Relaxed structures: Y4ZnC2Bi

Films of Y4ZnC2Bi with (11-20) faces were cut to different thicknesses. Each has the bulk's composition, and bare surfaces. Indices refer to the conventional cell of the ordered crystal (P-6m2). The in-plane lattice was held at the bulk's, and all atoms relaxed.

Y4ZnC2Bi (P-6m2), relaxed in PBEsol:
{"group": "P-6m2", "cell": {"a": 3.622, "c": 14.881}, "sites": [["Bi", "1d", "1/3", "2/3", 0.5], ["C", "2i", "2/3", "1/3", 0.2404], ["Y", "2g", 0, 0, 0.3267], ["Y", "2h", "1/3", "2/3", 0.1499], ["Zn", "1a", 0, 0, 0]]}

The (11-20) surface of Y4ZnC2Bi (P-6m2), 3.6 Å film, relaxed in r2SCAN:
16
Lattice="14.9857 0 0 0 6.3668 0 0 0 14.8108" pbc="T T F"
Y 2.343 0.629 6.37
Y 12.643 0.629 6.37
Y 4.943 3.745 6.506
Y 10.043 3.745 6.506
Bi 7.493 1.799 6.835
Zn 0 5.228 7.146
C 3.569 5.377 7.355
C 11.417 5.377 7.355
C 3.569 2.193 7.456
C 11.417 2.193 7.456
Zn 0 2.044 7.664
Bi 7.493 4.982 7.976
Y 4.943 0.562 8.305
Y 10.043 0.562 8.305
Y 2.343 3.813 8.441
Y 12.643 3.813 8.441

The (11-20) surface of Y4ZnC2Bi (P-6m2), 3.6 Å film, relaxed in PBEsol:
16
Lattice="14.8815 0 0 0 6.274 0 0 0 14.8108" pbc="T T F"
Y 2.349 0.607 6.359
Y 12.533 0.607 6.359
Y 4.918 3.674 6.49
Y 9.963 3.674 6.49
Bi 7.441 1.731 6.828
Zn 0 5.283 7.36
C 3.559 5.283 7.356
C 11.322 5.283 7.356
Zn 0 2.146 7.451
C 3.559 2.146 7.455
C 11.322 2.146 7.455
Bi 7.441 4.868 7.982
Y 4.918 0.537 8.321
Y 9.963 0.537 8.321
Y 2.349 3.744 8.452
Y 12.533 3.744 8.452

The (11-20) surface of Y4ZnC2Bi (P-6m2), 5.4 Å film, relaxed in r2SCAN:
24
Lattice="14.9857 0 0 0 6.3668 0 0 0 16.6217" pbc="T T F"
Bi 7.493 1.529 6.147
Y 4.901 3.419 6.448
Y 10.084 3.419 6.448
Y 2.49 0.814 6.543
Y 12.496 0.814 6.543
C 3.743 5.334 6.787
C 11.243 5.334 6.787
Zn 0 2.55 6.94
Y 5.221 0.1 8.311
Y 9.765 0.1 8.311
Zn 0 0.304 8.311
C 3.716 2.138 8.311
C 11.27 2.138 8.311
Bi 7.493 3.922 8.311
Y 2.326 4.27 8.311
Y 12.66 4.27 8.311
Zn 0 2.55 9.682
C 3.743 5.334 9.835
C 11.243 5.334 9.835
Y 2.49 0.814 10.078
Y 12.496 0.814 10.078
Y 4.901 3.419 10.173
Y 10.084 3.419 10.173
Bi 7.493 1.529 10.475

The (11-20) surface of Y4ZnC2Bi (P-6m2), 5.4 Å film, relaxed in PBEsol:
24
Lattice="14.8815 0 0 0 6.274 0 0 0 16.6217" pbc="T T F"
Bi 7.441 1.457 6.184
Y 4.878 3.346 6.467
Y 10.003 3.346 6.467
Y 2.486 0.832 6.565
Y 12.395 0.832 6.565
C 3.716 5.254 6.801
C 11.165 5.254 6.801
Zn 0 2.568 6.949
Y 5.196 0.086 8.311
Y 9.686 0.086 8.311
Zn 0 0.308 8.311
C 3.705 2.102 8.311
C 11.176 2.102 8.311
Bi 7.441 3.853 8.311
Y 2.316 4.214 8.311
Y 12.566 4.214 8.311
Zn 0 2.568 9.672
C 3.716 5.254 9.821
C 11.165 5.254 9.821
Y 2.486 0.832 10.057
Y 12.395 0.832 10.057
Y 4.878 3.346 10.155
Y 10.003 3.346 10.155
Bi 7.441 1.457 10.437

The (11-20) surface of Y4ZnC2Bi (P-6m2), 7.2 Å film, relaxed in r2SCAN:
32
Lattice="14.9857 0 0 0 6.3668 0 0 0 18.4325" pbc="T T F"
Bi 7.493 1.666 5.995
Y 4.862 3.509 6.39
Y 10.124 3.509 6.39
Y 2.421 0.786 6.493
Y 12.565 0.786 6.493
C 3.721 5.383 6.988
C 11.265 5.383 6.988
C 3.711 2.141 7.922
C 11.275 2.141 7.922
Zn 0 2.212 7.956
Bi 7.493 4.064 8.022
Y 5.273 0.282 8.105
Y 9.713 0.282 8.105
Zn 0 6.157 8.117
Y 2.437 4.194 8.497
Y 12.548 4.194 8.497
Y 2.437 1.011 9.935
Y 12.548 1.011 9.935
Zn 0 2.974 10.315
Y 5.273 3.466 10.327
Y 9.713 3.466 10.327
Bi 7.493 0.881 10.41
C 3.711 5.325 10.51
C 11.275 5.325 10.51
Zn 0 5.396 10.477
C 3.721 2.2 11.445
C 11.265 2.2 11.445
Y 2.421 3.97 11.939
Y 12.565 3.97 11.939
Y 4.862 0.325 12.042
Y 10.124 0.325 12.042
Bi 7.493 4.849 12.437

The (11-20) surface of Y4ZnC2Bi (P-6m2), 7.2 Å film, relaxed in PBEsol:
32
Lattice="14.8815 0 0 0 6.274 0 0 0 18.4325" pbc="T T F"
Bi 7.441 1.589 6.126
Y 4.832 3.448 6.424
Y 10.05 3.448 6.424
Y 2.426 0.811 6.516
Y 12.455 0.811 6.516
C 3.676 5.304 7.029
C 11.206 5.304 7.029
C 3.697 2.12 7.973
C 11.185 2.12 7.973
Zn 0 2.189 7.978
Bi 7.441 4.067 8.015
Zn 0 6.041 8.073
Y 5.209 0.254 8.195
Y 9.673 0.254 8.195
Y 2.397 4.125 8.514
Y 12.485 4.125 8.514
Y 2.397 0.988 9.918
Y 12.485 0.988 9.918
Y 5.209 3.391 10.238
Y 9.673 3.391 10.238
Bi 7.441 0.93 10.418
Zn 0 2.904 10.36
Zn 0 5.326 10.454
C 3.697 5.257 10.46
C 11.185 5.257 10.46
C 3.676 2.167 11.403
C 11.206 2.167 11.403
Y 2.426 3.948 11.917
Y 12.455 3.948 11.917
Y 4.832 0.311 12.009
Y 10.05 0.311 12.009
Bi 7.441 4.726 12.306

The (11-20) surface of Y4ZnC2Bi (P-6m2), 9.1 Å film, relaxed in r2SCAN:
40
Lattice="14.9857 0 0 0 6.3668 0 0 0 20.2434" pbc="T T F"
Bi 7.493 1.631 5.872
Y 4.875 3.413 6.307
Y 10.111 3.413 6.307
Y 2.335 0.861 6.715
Y 12.65 0.861 6.715
C 3.655 5.361 6.742
C 11.33 5.361 6.742
Bi 7.493 4.049 7.876
Y 5.263 0.1 8.043
Y 9.723 0.1 8.043
C 3.811 2.125 8.107
C 11.175 2.125 8.107
Y 2.513 4.241 8.387
Y 12.472 4.241 8.387
Zn 0 6.246 8.627
Zn 0 2.25 8.81
Bi 7.493 0.704 10.122
Y 2.672 0.972 10.122
Y 12.314 0.972 10.122
Y 5.304 3.284 10.122
Y 9.682 3.284 10.122
Zn 0 4.289 10.122
C 3.93 5.236 10.122
C 11.056 5.236 10.122
Zn 0 2.25 11.433
Zn 0 6.246 11.617
Y 2.513 4.241 11.857
Y 12.472 4.241 11.857
C 3.811 2.125 12.137
C 11.175 2.125 12.137
Y 5.263 0.1 12.201
Y 9.723 0.1 12.201
Bi 7.493 4.049 12.367
Y 2.335 0.861 13.528
Y 12.65 0.861 13.528
C 3.655 5.361 13.502
C 11.33 5.361 13.502
Y 4.875 3.413 13.936
Y 10.111 3.413 13.936
Bi 7.493 1.631 14.371

The (11-20) surface of Y4ZnC2Bi (P-6m2), 9.1 Å film, relaxed in PBEsol:
40
Lattice="14.8815 0 0 0 6.274 0 0 0 20.2434" pbc="T T F"
Bi 7.441 1.542 6.009
Y 4.847 3.341 6.361
Y 10.035 3.341 6.361
Y 2.33 0.877 6.726
Y 12.552 0.877 6.726
C 3.626 5.282 6.779
C 11.256 5.282 6.779
Bi 7.441 3.986 7.948
Y 5.196 0.081 8.113
Y 9.685 0.081 8.113
C 3.773 2.101 8.148
C 11.108 2.101 8.148
Y 2.476 4.183 8.399
Y 12.406 4.183 8.399
Zn 0 6.157 8.569
Zn 0 2.245 8.782
Bi 7.441 0.707 10.122
Y 2.608 0.971 10.122
Y 12.274 0.971 10.122
Y 5.218 3.209 10.122
Y 9.663 3.209 10.122
Zn 0 4.267 10.122
C 3.887 5.183 10.122
C 10.995 5.183 10.122
Zn 0 2.245 11.461
Zn 0 6.157 11.675
Y 2.476 4.183 11.844
Y 12.406 4.183 11.844
Y 5.196 0.081 12.13
Y 9.685 0.081 12.13
C 3.773 2.101 12.095
C 11.108 2.101 12.095
Bi 7.441 3.986 12.296
Y 2.33 0.877 13.518
Y 12.552 0.877 13.518
C 3.626 5.282 13.465
C 11.256 5.282 13.465
Y 4.847 3.341 13.883
Y 10.035 3.341 13.883
Bi 7.441 1.542 14.235
